Relaxed structures: Fe3Sn

The amount of Zn in Fe3Sn was varied, by putting it in place of one Fe atom (next to 4 Fe and 4 Sn) in cells of 32, 16 and 8 atoms. In each cell the atoms and the lattice relaxed.

Fe3Sn (Fm-3m), spin-polarized, relaxed in r2SCAN (VASP):
{"group": "Fm-3m", "cell": {"a": 6.032}, "sites": [["Fe", "4a", 0, 0, 0], ["Fe", "8c", 0.25, 0.25, 0.25], ["Sn", "4b", 0, 0, 0.5]]}

Fe3Sn (Fm-3m), spin-polarized, relaxed in LDA (SIESTA):
{"group": "Fm-3m", "cell": {"a": 5.859}, "sites": [["Fe", "4a", 0, 0, 0], ["Fe", "8c", 0.25, 0.25, 0.25], ["Sn", "4b", 0, 0, 0.5]]}

Zn substituting for Fe (next to 4 Fe and 4 Sn) in Fe3Sn (Fm-3m), 4.17% Zn, spin-polarized, relaxed in PBEsol (GPAW):
{"group": "F-43m", "cell": {"a": 11.904}, "sites": [["Fe", "4b", 0, 0, 0.5], ["Fe", "4c", 0.25, 0.25, 0.25], ["Fe", "4d", 0.25, 0.25, 0.75], ["Fe", "16e", 0.1248, 0.1248, 0.6248], ["Fe", "16e", 0.1279, 0.1279, 0.1279], ["Fe", "24f", 0, 0, 0.2496], ["Fe", "24g", 0.0002, 0.25, 0.75], ["Sn", "16e", 0.1244, 0.1244, 0.3756], ["Sn", "16e", 0.1273, 0.1273, 0.8727], ["Zn", "4a", 0, 0, 0]]}

Zn substituting for Fe (next to 4 Fe and 4 Sn) in Fe3Sn (Fm-3m), 4.17% Zn, spin-polarized, relaxed in r2SCAN (VASP):
{"group": "F-43m", "cell": {"a": 12.095}, "sites": [["Fe", "4a", 0, 0, 0], ["Fe", "4b", 0, 0, 0.5], ["Fe", "4d", 0.25, 0.25, 0.75], ["Fe", "16e", 0.1216, 0.1216, 0.3784], ["Fe", "16e", 0.1253, 0.1253, 0.8747], ["Fe", "24f", 0, 0, 0.2509], ["Fe", "24g", 0.0013, 0.25, 0.25], ["Sn", "16e", 0.1221, 0.1221, 0.1221], ["Sn", "16e", 0.1269, 0.1269, 0.6269], ["Zn", "4c", 0.25, 0.25, 0.25]]}

Zn substituting for Fe (next to 4 Fe and 4 Sn) in Fe3Sn (Fm-3m), 8.33% Zn, spin-polarized, relaxed in PBEsol (GPAW):
{"group": "P-43m", "cell": {"a": 5.969}, "sites": [["Fe", "1a", 0, 0, 0], ["Fe", "3c", 0, 0.5, 0.5], ["Fe", "3d", 0, 0, 0.5], ["Fe", "4e", 0.245, 0.245, 0.755], ["Sn", "4e", 0.2469, 0.2469, 0.2469], ["Zn", "1b", 0.5, 0.5, 0.5]]}

Zn substituting for Fe (next to 4 Fe and 4 Sn) in Fe3Sn (Fm-3m), 8.33% Zn, spin-polarized, relaxed in r2SCAN (VASP):
{"group": "P-43m", "cell": {"a": 6.075}, "sites": [["Fe", "1a", 0, 0, 0], ["Fe", "3c", 0, 0.5, 0.5], ["Fe", "3d", 0, 0, 0.5], ["Fe", "4e", 0.2426, 0.2426, 0.7574], ["Sn", "4e", 0.2482, 0.2482, 0.2482], ["Zn", "1b", 0.5, 0.5, 0.5]]}

Zn substituting for Fe (next to 4 Fe and 4 Sn) in Fe3Sn (Fm-3m), 16.7% Zn, spin-polarized, relaxed in PBEsol (GPAW):
8
Lattice="-1.9161 -1.9161 -2.7097 -1.9161 -1.9161 2.7097 -5.2454 5.2454 0" pbc="T T T"
Zn -2.269 0.353 -1.355
Fe -4.892 2.976 -1.355
Fe -4.641 0.809 0
Sn -2.665 2.665 0
Sn -7.119 3.287 0
Fe -5.143 5.143 0
Fe -2.269 0.353 1.355
Fe -4.892 2.976 1.355

Zn substituting for Fe (next to 4 Fe and 4 Sn) in Fe3Sn (Fm-3m), 16.7% Zn, spin-polarized, relaxed in r2SCAN (VASP):
8
Lattice="-1.9579 -1.9579 -2.7689 -1.9579 -1.9579 2.7689 -5.2898 5.2898 0" pbc="T T T"
Zn -2.301 0.343 -1.384
Fe -4.946 2.988 -1.384
Fe -4.686 0.771 0
Sn -2.682 2.682 0
Sn -7.211 3.295 0
Fe -5.206 5.206 0
Fe -2.301 0.343 1.384
Fe -4.946 2.988 1.384

Zn substituting for Fe (next to 4 Fe and 4 Sn) in Fe3Sn (Fm-3m), 16.7% Zn, spin-polarized, relaxed in LDA (SIESTA):
8
Lattice="-1.8758 -1.8758 -2.6527 -1.8758 -1.8758 2.6527 -5.2121 5.2121 0" pbc="T T T"
Zn -2.241 0.365 -1.326
Fe -4.847 2.971 -1.326
Fe -4.619 0.868 0
Sn -2.643 2.643 0
Sn -7.051 3.3 0
Fe -5.075 5.075 0
Fe -2.241 0.365 1.326
Fe -4.847 2.971 1.326
